Relaxed structures: MgCdSSe

In MgCdSSe, one Mg atom in 8 was replaced by Zn, Ga or Au. All runs used one cell of 32 atoms, in which the atoms and the lattice relaxed.

MgCdSSe (P4/mmm), relaxed in PBEsol:
{"group": "P4/mmm", "cell": {"a": 3.849, "c": 5.44}, "sites": [["Cd", "1a", 0, 0, 0], ["Mg", "1d", 0.5, 0.5, 0.5], ["S", "1b", 0, 0, 0.5], ["Se", "1c", 0.5, 0.5, 0]]}

Zn substituting for Mg in MgCdSSe (P4/mmm), 1 in 8, relaxed in PBEsol (doubtful: the result may have an error that comes from the set-up or the analysis):
{"group": "Fmm2", "cell": {"a": 10.798, "b": 15.451, "c": 15.529}, "sites": [["Cd", "16e", 0.2458, 0.1246, 0.6246], ["Cd", "16e", 0.2464, 0.1253, 0.3741], ["Mg", "4a", 0, 0, 0.0094], ["Mg", "4a", 0, 0, 0.2514], ["Mg", "4a", 0, 0, 0.5046], ["Mg", "8c", 0, 0.2493, 0.2454], ["Mg", "8c", 0, 0.2498, 0.0008], ["S", "8c", 0, 0.1196, 0.1296], ["S", "8c", 0, 0.1218, 0.3687], ["S", "8c", 0, 0.1283, 0.8797], ["S", "8c", 0, 0.1351, 0.6147], ["Se", "8b", 0.25, 0.25, 0.2492], ["Se", "8b", 0.25, 0.25, 0.4986], ["Se", "8d", 0.2224, 0, 0.749], ["Se", "8d", 0.2496, 0, 0.9986], ["Zn", "4a", 0, 0, 0.7926]]}

Zn substituting for Mg in MgCdSSe (P4/mmm), 1 in 8, relaxed in HSE06 (doubtful: the result may have an error that comes from the set-up or the analysis):
{"group": "Fmm2", "cell": {"a": 10.845, "b": 15.6, "c": 15.691}, "sites": [["Cd", "16e", 0.244, 0.1243, 0.6249], ["Cd", "16e", 0.246, 0.1256, 0.3746], ["Mg", "4a", 0, 0, 0.0092], ["Mg", "4a", 0, 0, 0.2515], ["Mg", "4a", 0, 0, 0.5036], ["Mg", "8c", 0, 0.2449, 0.2433], ["Mg", "8c", 0, 0.2458, 0.0032], ["S", "8c", 0, 0.1181, 0.1289], ["S", "8c", 0, 0.1211, 0.3652], ["S", "8c", 0, 0.1274, 0.8827], ["S", "8c", 0, 0.138, 0.6128], ["Se", "8b", 0.25, 0.25, 0.2488], ["Se", "8b", 0.25, 0.25, 0.4981], ["Se", "8d", 0.2217, 0, 0.7497], ["Se", "8d", 0.2482, 0, 0.4993], ["Zn", "4a", 0, 0, 0.7954]]}

Ga substituting for Mg in MgCdSSe (P4/mmm), 1 in 8, relaxed in PBEsol:
32
Lattice="7.7179 0 5.4265 0 7.7305 5.4265 -7.7179 0 5.4265" pbc="T T T"
Mg -1.956 1.898 2.724
S 0.04 3.826 2.724
Se 1.916 1.911 5.301
Se -1.943 1.919 5.438
Se 5.775 1.919 5.437
Se -1.943 5.768 5.437
Se 1.916 5.78 5.436
Cd -0.016 3.852 5.462
Cd 3.848 3.852 5.462
Cd -0.016 7.714 5.457
Se -5.802 1.911 5.574
S 0.021 0.019 8.151
S 3.813 0.016 8.151
Mg -1.931 1.9 8.151
Mg 1.917 1.952 8.151
Ga -5.801 2.267 8.151
S -3.924 3.825 8.151
S -0.005 3.828 8.151
S 3.839 3.825 8.151
Mg -1.859 5.887 8.151
Mg 1.914 5.855 8.151
Mg 5.688 5.886 8.151
S -0.046 7.706 8.151
S 3.876 7.705 8.151
Cd -0.016 3.852 10.839
Cd 3.848 3.852 10.839
Cd -0.016 7.714 10.844
Cd 3.848 7.714 10.844
Se -1.943 5.768 10.864
Se 1.916 5.78 10.865
Cd -3.87 7.714 10.883
Mg 1.915 5.887 13.577

Au substituting for Mg in MgCdSSe (P4/mmm), 1 in 8, relaxed in PBEsol:
32
Lattice="7.7419 0.0635 5.4239 0.0635 7.7417 5.4239 -7.7419 -0.0635 5.4239" pbc="T T T"
S 3.716 0.18 2.71
Mg -1.918 1.866 2.71
Au 1.949 1.948 2.71
S 0.189 3.708 2.71
Se 1.948 1.948 5.293
Se -1.924 1.918 5.421
Se 5.817 1.981 5.422
Cd -3.842 3.839 5.44
Cd 0.022 3.874 5.437
Se 1.979 5.82 5.422
Cd 0.058 7.738 5.443
Se -5.794 1.885 5.55
S 3.769 0.124 8.133
Mg 1.934 1.939 8.133
Mg -1.934 1.975 8.133
S 0.121 3.775 8.133
S 3.914 3.919 8.133
S -3.632 4.05 8.133
Mg -5.714 5.744 8.133
Mg -1.894 5.789 8.133
Mg 1.92 5.822 8.133
Mg 5.816 5.877 8.133
S -0.155 7.527 8.133
Se 5.852 5.851 10.742
Cd -3.842 3.839 10.827
Cd 0.022 3.874 10.83
Se 1.979 5.82 10.845
Cd -3.805 7.701 10.824
Cd 0.058 7.738 10.824
Se -1.89 5.788 10.949
Cd 3.937 7.765 10.867
S 0.043 7.726 13.557
